Relaxed structures from a DFT study of S on O's site in SiO2 (P3221)

They can include metastable forms and reference structures, such as a clean host or a free molecule. Learned potentials proposed many of the starting structures, and made any amorphous part.

A periodic cell (47 O, 1 S and 24 Si atoms), relaxed in DD-RSH-CAM:
72
Lattice="-4.9196 -8.521 0 -9.8392 0 0 0 0 -10.8317" pbc="T T T"
Si -6.096 -2.058 -10.825
O -7.069 -6.302 -10.366
O -12.031 -6.064 -10.196
O -4.685 -1.808 -10.134
O -9.58 -1.709 -10.086
O -2.203 -2.479 -9.779
O -9.567 -6.736 -9.749
O -4.626 -6.747 -9.668
O -7.15 -2.482 -9.71
Si -6.117 -6.663 -9.141
Si -10.986 -6.481 -9.069
Si -3.601 -2.261 -9.06
Si -8.534 -2.186 -8.984
O -6.574 -8.017 -8.431
O -4.024 -3.638 -8.375
O -11.456 -7.81 -8.332
O -9.071 -3.503 -8.282
O -10.888 -5.314 -7.997
O -3.507 -1.162 -7.911
O -8.35 -1.061 -7.87
S -6.562 -5.21 -7.749
Si -12.389 -8.439 -7.204
Si -9.994 -4.252 -7.226
Si -4.928 -4.107 -7.156
Si -2.576 -0.058 -7.248
O -8.406 -7.465 -6.564
O -13.34 -7.33 -6.573
O -10.936 -3.191 -6.514
O -5.679 -2.873 -6.506
O -9.134 -4.994 -6.112
O -4.041 -4.848 -6.067
O -1.658 -0.699 -6.117
O -6.569 -0.51 -6.027
Si -8.597 -6.337 -5.445
Si -3.648 -6.246 -5.413
Si -1.2 -2.05 -5.412
Si -6.028 -1.845 -5.353
O -7.235 -6.054 -4.679
O -12.106 -6.041 -4.664
O -9.631 -1.804 -4.717
O -4.694 -1.581 -4.536
O -9.658 -6.818 -4.357
O -4.753 -6.726 -4.372
O -7.138 -2.436 -4.373
O -2.267 -2.508 -4.324
Si -11.017 -6.496 -3.6
Si -6.14 -6.509 -3.623
Si -8.537 -2.23 -3.642
Si -3.632 -2.247 -3.557
O -6.59 -7.868 -2.924
O -11.499 -7.821 -2.866
O -8.965 -3.589 -2.938
O -4.172 -3.615 -2.949
O -5.991 -5.385 -2.504
O -10.832 -5.328 -2.527
O -8.413 -1.098 -2.528
O -3.398 -1.235 -2.367
Si -9.891 -4.253 -1.825
Si -5.063 -4.297 -1.813
Si -7.503 -0.02 -1.794
Si -2.556 -0.03 -1.789
O -8.53 -7.511 -1.199
O -13.371 -7.478 -1.086
O -5.969 -3.206 -1.091
O -10.76 -3.123 -1.111
O -8.979 -4.981 -0.738
O -4.126 -4.985 -0.72
O -6.581 -0.719 -0.7
O -1.592 -0.62 -0.663
Si -8.555 -6.369 -0.092
Si -13.463 -6.313 -0.006
Si -10.954 -1.989 -0.002

A periodic cell (47 O, 1 S and 24 Si atoms, charge -1, net moment 1 μB), relaxed in DD-RSH-CAM:
72
Lattice="-4.9196 -8.521 0 -9.8392 0 0 0 0 -10.8317" pbc="T T T"
Si -11.02 -2.083 -10.763
O -6.905 -6.305 -10.4
O -11.845 -5.994 -10.325
O -4.696 -1.757 -10.108
O -9.627 -1.821 -10.048
O -9.445 -6.669 -9.722
O -4.482 -6.272 -9.665
O -7.149 -2.505 -9.743
O -2.271 -2.503 -9.676
Si -5.938 -7.005 -9.239
Si -10.894 -6.421 -9.125
Si -3.698 -2.306 -8.988
Si -8.512 -2.199 -8.983
O -7.121 -8.068 -8.612
O -11.428 -7.738 -8.397
O -4.226 -3.696 -8.432
O -8.931 -3.505 -8.186
O -10.836 -5.26 -8.037
O -8.336 -0.992 -7.961
O -3.671 -1.348 -7.714
S -6.435 -5.663 -7.587
Si -12.358 -8.393 -7.279
Si -2.756 -0.112 -7.261
Si -9.929 -4.257 -7.205
Si -5.04 -4.238 -7.17
O -13.256 -7.294 -6.57
O -10.869 -3.175 -6.523
O -5.869 -3.047 -6.492
O -8.548 -7.584 -6.431
O -1.644 -0.674 -6.241
O -9.146 -5.042 -6.069
O -3.998 -4.796 -6.079
O -6.557 -0.564 -6.148
Si -1.194 -1.992 -5.477
Si -8.631 -6.388 -5.39
Si -3.637 -6.203 -5.428
Si -6.09 -1.898 -5.426
O -9.653 -1.73 -4.723
O -4.72 -1.589 -4.689
O -7.286 -6.095 -4.595
O -12.127 -5.993 -4.611
O -4.766 -6.716 -4.422
O -2.274 -2.44 -4.398
O -9.696 -6.828 -4.289
O -7.181 -2.354 -4.343
Si -3.662 -2.192 -3.674
Si -11.052 -6.491 -3.554
Si -6.12 -6.52 -3.608
Si -8.59 -2.171 -3.622
O -4.219 -3.552 -3.082
O -6.52 -7.881 -2.878
O -11.567 -7.82 -2.857
O -9.045 -3.524 -2.916
O -10.819 -5.356 -2.466
O -5.927 -5.382 -2.509
O -3.46 -1.16 -2.494
O -8.49 -1.057 -2.487
Si -4.985 -4.265 -1.882
Si -9.869 -4.286 -1.773
Si -2.551 -0.06 -1.8
Si -7.548 -0.001 -1.754
O -8.475 -7.533 -1.156
O -5.884 -3.214 -1.09
O -13.361 -7.449 -1.003
O -10.797 -3.26 -0.986
O -3.875 -4.891 -0.939
O -8.853 -4.999 -0.776
O -1.642 -0.78 -0.713
O -6.594 -0.746 -0.721
Si -8.4 -6.364 -0.062
Si -13.34 -6.16 -0.042
Si -6.077 -2.066 -0.002

A periodic cell (48 O and 24 Si atoms), relaxed in DD-RSH-CAM:
72
Lattice="-4.9196 -8.521 0 -9.8392 0 0 0 0 -10.8317" pbc="T T T"
O -12.003 -6.094 -10.176
O -7.087 -6.097 -10.166
O -9.542 -1.846 -10.153
O -4.635 -1.819 -10.159
O -7.085 -2.54 -9.752
O -9.544 -6.777 -9.733
O -4.623 -6.788 -9.735
O -2.174 -2.499 -9.747
Si -10.959 -6.52 -9.053
Si -6.034 -6.527 -9.051
Si -8.485 -2.284 -9.045
Si -3.579 -2.254 -9.049
O -11.443 -7.852 -8.33
O -6.506 -7.863 -8.327
O -8.955 -3.623 -8.327
O -4.052 -3.595 -8.335
O -10.841 -5.358 -7.97
O -5.904 -5.369 -7.965
O -8.351 -1.131 -7.957
O -3.459 -1.101 -7.956
Si -9.916 -4.288 -7.244
Si -4.983 -4.291 -7.247
Si -7.45 -0.034 -7.242
Si -2.535 -0.021 -7.243
O -8.379 -7.443 -6.562
O -10.835 -3.176 -6.577
O -13.322 -7.488 -6.543
O -5.907 -3.209 -6.539
O -9.043 -4.985 -6.108
O -4.071 -4.996 -6.148
O -6.53 -0.723 -6.139
O -1.644 -0.713 -6.119
Si -13.441 -6.341 -5.443
Si -8.524 -6.328 -5.433
Si -10.992 -2.067 -5.446
Si -6.064 -2.07 -5.436
O -12.019 -6.109 -4.763
O -7.113 -6.067 -4.745
O -9.597 -1.818 -4.726
O -4.674 -1.817 -4.706
O -2.213 -2.557 -4.367
O -7.136 -2.53 -4.353
O -9.562 -6.809 -4.325
O -4.653 -6.775 -4.328
Si -10.977 -6.552 -3.643
Si -6.065 -6.53 -3.637
Si -8.532 -2.28 -3.636
Si -3.599 -2.298 -3.632
O -11.465 -7.893 -2.942
O -6.557 -7.875 -2.948
O -9.008 -3.627 -2.936
O -4.075 -3.648 -2.941
O -10.846 -5.408 -2.54
O -5.934 -5.4 -2.523
O -3.43 -1.176 -2.515
O -8.387 -1.147 -2.524
Si -9.912 -4.334 -1.832
Si -4.994 -4.322 -1.829
Si -7.458 -0.059 -1.83
Si -2.516 -0.07 -1.829
O -13.297 -7.494 -1.122
O -8.373 -7.538 -1.099
O -10.828 -3.26 -1.098
O -5.899 -3.219 -1.131
O -8.97 -5.038 -0.758
O -1.555 -0.751 -0.757
O -4.076 -5.011 -0.725
O -6.529 -0.742 -0.73
Si -8.493 -6.367 -0.025
Si -13.419 -6.348 -0.023
Si -10.946 -2.091 -0.024
Si -6.038 -2.08 -0.028

A periodic cell (47 O, 1 S and 24 Si atoms, charge +2), relaxed in HSE06:
72
Lattice="-4.9196 -8.521 0 -9.8392 0 0 0 0 -10.8317" pbc="T T T"
Si -3.704 -6.075 -10.74
Si -10.868 -2.251 -10.628
O -7.281 -6.114 -10.506
O -4.547 -1.651 -10.322
O -12.123 -5.873 -10.032
O -9.693 -6.913 -9.938
O -6.901 -2.633 -9.894
O -9.517 -2.218 -9.728
O -4.82 -6.264 -9.552
O -2.204 -2.638 -9.608
Si -6.362 -6.455 -9.279
Si -10.972 -6.46 -9.094
Si -3.646 -2.176 -9.106
Si -8.152 -2.363 -8.971
O -6.708 -7.724 -8.405
O -4.341 -3.474 -8.417
O -11.444 -7.727 -8.247
O -10.544 -5.246 -8.109
O -8.263 -3.906 -8.065
O -3.558 -1.066 -7.946
O -7.967 -1.317 -7.805
S -6.989 -4.956 -7.663
Si -7.575 -8.468 -7.243
Si -12.309 -8.481 -7.134
Si -9.78 -4.311 -7.112
Si -5.108 -3.906 -7.11
O -10.477 -2.923 -6.829
O -13.55 -7.583 -6.659
O -8.544 -7.431 -6.493
O -4.457 -5.137 -6.384
O -5.705 -2.767 -6.224
O -1.587 -0.56 -6.22
O -6.469 -0.331 -5.869
O -9.174 -4.983 -5.82
Si -3.829 -6.398 -5.575
Si -10.903 -1.938 -5.586
Si -8.714 -6.439 -5.229
Si -5.963 -1.637 -5.084
O -12.211 -6.031 -5.014
O -2.265 -2.646 -4.781
O -9.605 -1.649 -4.701
O -7.325 -6.249 -4.485
O -4.786 -6.81 -4.375
O -4.56 -1.399 -4.344
O -9.856 -6.905 -4.221
O -7.098 -2.188 -4.103
Si -11.305 -6.4 -3.724
Si -3.425 -2.36 -3.69
Si -6.112 -6.603 -3.498
Si -8.598 -2.099 -3.521
O -4.091 -3.758 -3.244
O -9.04 -3.535 -2.968
O -11.923 -7.601 -2.861
O -11.19 -5.058 -2.844
O -6.336 -7.977 -2.712
O -5.962 -5.39 -2.459
O -2.822 -1.64 -2.395
O -8.657 -1.036 -2.31
Si -10.036 -4.33 -1.997
Si -4.978 -4.222 -1.974
Si -12.649 -8.404 -1.68
Si -2.264 -0.325 -1.673
O -5.819 -2.96 -1.422
O -9.175 -5.45 -1.256
O -8.423 -7.971 -1.133
O -10.719 -3.363 -0.922
O -13.562 -7.409 -0.8
O -4.051 -4.769 -0.766
O -6.634 -0.556 -0.69
O -1.332 -0.798 -0.43
Si -8.692 -6.626 -0.323
Si -5.958 -1.928 -0.208

A periodic cell (47 O, 1 S and 24 Si atoms, charge -2), relaxed in HSE06:
72
Lattice="-4.9196 -8.521 0 -9.8392 0 0 0 0 -10.8317" pbc="T T T"
Si -3.689 -6.305 -10.789
O -12.022 -6.184 -10.203
O -4.671 -1.854 -10.233
O -9.544 -1.69 -10.079
O -9.332 -6.587 -9.795
O -4.72 -6.844 -9.661
O -2.173 -2.494 -9.75
O -7.107 -2.455 -9.594
Si -6.327 -6.785 -9.29
Si -10.79 -6.469 -9.182
Si -3.633 -2.319 -9.103
Si -8.516 -2.106 -8.916
O -11.176 -7.847 -8.392
O -4.053 -3.712 -8.407
O -6.52 -8.11 -8.296
O -10.874 -5.273 -8.072
O -9.102 -3.347 -8.1
O -3.61 -1.211 -7.938
O -8.307 -0.901 -7.871
S -6.649 -5.226 -7.833
Si -12.209 -8.334 -7.266
Si -10.07 -4.226 -7.175
Si -5.031 -4.136 -7.189
Si -2.682 -0.105 -7.231
O -8.599 -7.49 -6.655
O -13.081 -7.102 -6.725
O -5.72 -2.817 -6.567
O -11.111 -3.251 -6.423
O -9.211 -4.983 -6.043
O -4.142 -4.791 -6.004
O -1.921 -0.765 -5.968
O -6.5 -0.427 -5.996
Si -8.65 -6.384 -5.48
Si -3.588 -6.194 -5.447
Si -1.401 -2.119 -5.274
Si -6.061 -1.837 -5.346
O -7.192 -6.226 -4.86
O -4.688 -6.959 -4.558
O -12.099 -5.924 -4.58
O -9.794 -1.819 -4.636
O -7.28 -2.441 -4.492
O -4.788 -1.645 -4.412
O -9.656 -6.853 -4.309
O -2.405 -2.629 -4.138
Si -6.074 -6.64 -3.777
Si -8.619 -2.266 -3.629
Si -11.017 -6.499 -3.528
Si -3.787 -2.333 -3.321
O -6.502 -8.012 -3.04
O -8.973 -3.677 -2.958
O -11.554 -7.871 -2.887
O -5.908 -5.401 -2.829
O -4.332 -3.629 -2.641
O -8.455 -1.15 -2.478
O -10.784 -5.416 -2.369
O -3.496 -1.135 -2.271
Si -12.505 -8.519 -1.762
Si -7.429 -8.487 -1.798
Si -9.836 -4.278 -1.72
Si -5.444 -4.502 -1.53
O -8.26 -7.263 -1.215
O -6.197 -3.048 -1.2
O -13.495 -7.421 -1.149
O -10.776 -3.087 -1.148
O -4.115 -4.906 -0.599
O -8.916 -4.804 -0.551
O -6.68 -0.593 -0.57
O -1.543 -0.579 -0.647
O -6.509 -5.388 -0.497
Si -7.97 -6.12 -0.035
Si -10.936 -1.976 0
Si -6.161 -2.014 0

A periodic cell (47 O, 1 S and 24 Si atoms, charge +2), relaxed in DD-RSH-CAM:
72
Lattice="-4.9196 -8.521 0 -9.8392 0 0 0 0 -10.8317" pbc="T T T"
Si -3.712 -6.108 -10.735
Si -10.878 -2.279 -10.632
O -7.353 -6.138 -10.458
O -4.61 -1.691 -10.268
O -9.779 -6.91 -10.003
O -12.185 -5.873 -9.966
O -6.976 -2.609 -9.942
O -2.251 -2.631 -9.668
O -9.571 -2.241 -9.682
O -4.875 -6.256 -9.614
Si -6.388 -6.429 -9.28
Si -10.986 -6.43 -9.097
Si -3.648 -2.163 -9.1
Si -8.18 -2.332 -8.989
O -6.689 -7.652 -8.357
O -4.306 -3.418 -8.34
O -11.426 -7.645 -8.187
O -10.472 -5.211 -8.182
O -8.239 -3.848 -8.043
O -3.492 -1.018 -8.009
O -7.949 -1.252 -7.885
S -6.981 -4.89 -7.694
Si -7.522 -8.472 -7.25
Si -12.286 -8.469 -7.144
Si -9.745 -4.329 -7.13
Si -5.077 -3.908 -7.078
O -10.455 -2.988 -6.769
O -13.499 -7.593 -6.613
O -8.475 -7.494 -6.441
O -4.449 -5.168 -6.413
O -1.537 -0.627 -6.291
O -5.68 -2.823 -6.157
O -9.145 -5.059 -5.893
O -6.457 -0.402 -5.923
Si -3.859 -6.408 -5.568
Si -10.917 -1.973 -5.586
Si -8.728 -6.479 -5.237
Si -5.983 -1.664 -5.083
O -12.296 -6.027 -4.93
O -2.325 -2.598 -4.814
O -9.671 -1.7 -4.653
O -4.882 -6.81 -4.443
O -7.406 -6.278 -4.411
O -9.928 -6.899 -4.304
O -4.62 -1.423 -4.307
O -7.154 -2.163 -4.143
Si -11.315 -6.376 -3.715
Si -3.437 -2.32 -3.692
Si -6.141 -6.579 -3.5
Si -8.617 -2.08 -3.513
O -4.04 -3.705 -3.188
O -11.113 -5.041 -2.871
O -9.015 -3.487 -2.898
O -11.898 -7.543 -2.81
O -6.327 -7.897 -2.641
O -5.92 -5.341 -2.535
O -2.792 -1.562 -2.46
O -8.627 -0.977 -2.361
Si -9.996 -4.336 -1.983
Si -4.939 -4.231 -1.977
Si -12.611 -8.403 -1.683
Si -2.239 -0.307 -1.669
O -5.774 -3.014 -1.37
O -9.161 -5.483 -1.275
O -8.388 -7.993 -1.085
O -10.675 -3.404 -0.888
O -4.04 -4.855 -0.812
O -6.606 -0.616 -0.76
O -13.487 -7.451 -0.748
O -1.319 -0.855 -0.471
Si -8.721 -6.648 -0.323
Si -5.971 -1.96 -0.209

A periodic cell (47 O, 1 S and 24 Si atoms, charge -2), relaxed in DD-RSH-CAM:
72
Lattice="-4.9196 -8.521 0 -9.8392 0 0 0 0 -10.8317" pbc="T T T"
Si -3.689 -6.342 -10.77
Si -10.954 -2.001 -10.83
Si -6.187 -2.048 -10.826
O -4.743 -1.873 -10.175
O -12.055 -6.187 -10.146
O -9.619 -1.7 -10.019
O -9.363 -6.557 -9.841
O -2.24 -2.479 -9.809
O -4.759 -6.842 -9.684
O -7.186 -2.434 -9.64
Si -6.339 -6.783 -9.282
Si -10.784 -6.431 -9.184
Si -3.651 -2.288 -9.105
Si -8.542 -2.07 -8.91
O -4.029 -3.645 -8.358
O -6.51 -8.06 -8.256
O -11.154 -7.763 -8.338
O -10.817 -5.215 -8.117
O -9.094 -3.269 -8.036
O -3.572 -1.158 -7.991
S -6.617 -5.171 -7.876
O -8.259 -0.848 -7.931
Si -12.177 -8.328 -7.266
Si -10.033 -4.217 -7.174
Si -4.99 -4.125 -7.178
Si -2.655 -0.108 -7.231
O -13.056 -7.158 -6.656
O -8.539 -7.52 -6.604
O -5.681 -2.86 -6.504
O -11.065 -3.305 -6.365
O -9.173 -5.025 -6.103
O -4.113 -4.844 -6.056
O -1.908 -0.836 -6.022
O -6.473 -0.484 -6.049
Si -8.658 -6.395 -5.48
Si -3.604 -6.216 -5.439
Si -1.425 -2.154 -5.272
Si -6.083 -1.861 -5.341
O -7.249 -6.221 -4.793
O -4.748 -6.916 -4.587
O -7.356 -2.403 -4.551
O -9.867 -1.827 -4.577
O -12.159 -5.947 -4.537
O -9.722 -6.823 -4.37
O -4.87 -1.679 -4.354
O -2.482 -2.629 -4.194
Si -6.093 -6.611 -3.768
Si -8.642 -2.225 -3.638
Si -11.03 -6.467 -3.535
Si -3.814 -2.333 -3.32
O -6.489 -7.962 -3.009
O -8.958 -3.603 -2.925
O -11.531 -7.802 -2.836
O -5.878 -5.38 -2.842
O -4.335 -3.596 -2.591
O -8.412 -1.092 -2.539
O -10.741 -5.36 -2.437
O -3.451 -1.123 -2.332
Si -12.469 -8.516 -1.766
Si -7.402 -8.505 -1.808
Si -9.8 -4.271 -1.736
Si -5.441 -4.526 -1.519
O -8.225 -7.322 -1.177
O -13.442 -7.47 -1.087
O -10.722 -3.127 -1.094
O -6.183 -3.111 -1.136
O -1.53 -0.64 -0.698
O -4.127 -4.991 -0.631
O -8.876 -4.864 -0.632
O -6.656 -0.659 -0.631
O -6.507 -5.448 -0.52
Si -7.965 -6.144 -0.056

A periodic cell (47 O, 1 S and 24 Si atoms, charge -1, atomic moments summing to 0.5 μB), relaxed in r2SCAN:
72
Lattice="-4.9196 -8.521 0 -9.8392 0 0 0 0 -10.8317" pbc="T T T"
Si -10.996 -2.051 -10.766
Si -6.048 -2.022 -10.828
O -6.84 -6.296 -10.436
O -11.772 -5.985 -10.384
O -4.606 -1.727 -10.167
O -9.541 -1.802 -10.125
O -9.385 -6.683 -9.658
O -7.061 -2.517 -9.673
O -4.388 -6.322 -9.598
O -2.185 -2.529 -9.611
Si -5.903 -7.032 -9.232
Si -10.884 -6.461 -9.124
Si -3.663 -2.321 -8.989
Si -8.49 -2.235 -8.982
O -7.124 -8.134 -8.655
O -11.452 -7.824 -8.461
O -4.237 -3.734 -8.485
O -8.967 -3.587 -8.257
O -10.91 -5.332 -7.967
O -8.392 -1.054 -7.885
O -3.702 -1.385 -7.67
S -6.484 -5.673 -7.604
Si -12.396 -8.397 -7.278
Si -2.793 -0.102 -7.262
Si -9.983 -4.261 -7.204
Si -5.079 -4.23 -7.193
O -13.305 -7.238 -6.636
O -10.926 -3.116 -6.584
O -5.939 -2.997 -6.57
O -8.63 -7.527 -6.499
O -1.676 -0.594 -6.173
O -6.583 -0.491 -6.08
O -9.178 -4.971 -6.001
O -4.031 -4.725 -6.041
Si -1.176 -1.955 -5.47
Si -8.626 -6.359 -5.388
Si -3.62 -6.166 -5.437
Si -6.072 -1.872 -5.429
O -9.574 -1.714 -4.783
O -4.641 -1.58 -4.75
O -7.224 -6.075 -4.653
O -12.047 -5.971 -4.684
O -4.691 -6.731 -4.36
O -2.194 -2.453 -4.318
O -7.103 -2.382 -4.279
O -9.62 -6.857 -4.218
Si -3.645 -2.229 -3.668
Si -6.105 -6.554 -3.603
Si -11.038 -6.53 -3.558
Si -8.567 -2.214 -3.62
O -4.25 -3.623 -3.15
O -9.06 -3.61 -2.979
O -6.551 -7.959 -2.938
O -11.6 -7.899 -2.931
O -10.869 -5.418 -2.402
O -5.972 -5.435 -2.443
O -3.52 -1.226 -2.418
O -8.539 -1.126 -2.424
Si -5.023 -4.262 -1.882
Si -9.903 -4.294 -1.771
Si -2.598 -0.063 -1.796
Si -7.587 -0.005 -1.756
O -8.521 -7.472 -1.202
O -13.414 -7.389 -1.077
O -10.853 -3.204 -1.06
O -5.936 -3.15 -1.149
O -3.891 -4.805 -0.879
O -8.867 -4.926 -0.702
O -1.666 -0.706 -0.651
O -6.614 -0.665 -0.65
Si -8.374 -6.334 -0.048
Si -13.313 -6.129 -0.043
